Relaxed structures: TiS2

Sheets with different numbers of (0001) layers were taken from layered TiS2, stacked as in the bulk. Each sheet stands free in vacuum, and its atoms and in-plane lattice relaxed.

A sheet of TiS2 (P-3m1), 4 layers, relaxed in LDA (CP2K):
12
Lattice="3.315 0 0 -1.6575 2.8709 0 0 0 32.3907" pbc="T T F"
S 0 1.914 6.588
Ti 0 0 8.007
S 1.658 0.957 9.424
S 0 1.914 12.05
Ti 0 0 13.468
S 1.658 0.957 14.886
S 0 1.914 17.504
Ti 0 0 18.923
S 1.658 0.957 20.34
S 0 1.914 22.967
Ti 0 0 24.384
S 1.658 0.957 25.803
